CaCu4Sb12 (Im-3)

This crystal was built from CaFe4Sb12 (Im-3) by replacing Fe by Cu.

How was it computed?
We optimised the atoms and lattice with plane-wave PBEsol in VASP, keeping the symmetry. For comparison we relaxed it with the machine-learned potential PET-OMat-S.

Computing times, on virtual CPUs of a shared Intel Xeon server
Method | k-points | One run
PBEsol (VASP) | 5×5×5 | 2.5 min on 4 CPUs
r2SCAN (VASP) | 5×5×5 | 8.7 min on 6 CPUs
PET-OMat-S | n/a | under 1 s on 1 CPU
One run is the wall time to compute the 17-atom cell from scratch, at fixed geometry with those k-points, plus any analysis of its bands, orbitals and charges, which differs between methods.

The density of states is a broadened average over interpolated bands, and can be 20% or more from the value at the Fermi level itself.

Where are the atoms?
data_CaCu4Sb12
_symmetry_space_group_name_H-M 'Im-3'
_symmetry_Int_Tables_number 204
_cell_length_a 9.386
_cell_length_b 9.386
_cell_length_c 9.386
_cell_angle_alpha 90
_cell_angle_beta 90
_cell_angle_gamma 90
loop_
_atom_site_label
_atom_site_fract_x
_atom_site_fract_y
_atom_site_fract_z
Ca1 0 0 0
Cu1 0.25 0.25 0.25
Sb1 0 0.1572 0.3419

What does the calculation predict?
Property | Method and value
Formation energy (eV/atom) | PBEsol gives −0.056, PET-OMat-S gives −0.022
Volume per atom (Å³) | PBEsol gives 24.32, PET-OMat-S gives 25.52
Bulk modulus (GPa) | PET-OMat-S gives 59
Density of states within 0.4 eV of E_F (states/eV per atom) | PBEsol gives 0.41
Highest phonon at Γ (cm⁻¹) | PET-OMat-S gives 165

It has no band gap in PBEsol.

What is known of its stability?
At 0 K, local-orbital PBEsol in the program CP2K finds no imaginary vibration at the zone centre, though PET-OMat-S finds it unstable, with imaginary vibration at the zone centre (down to 52i cm⁻¹).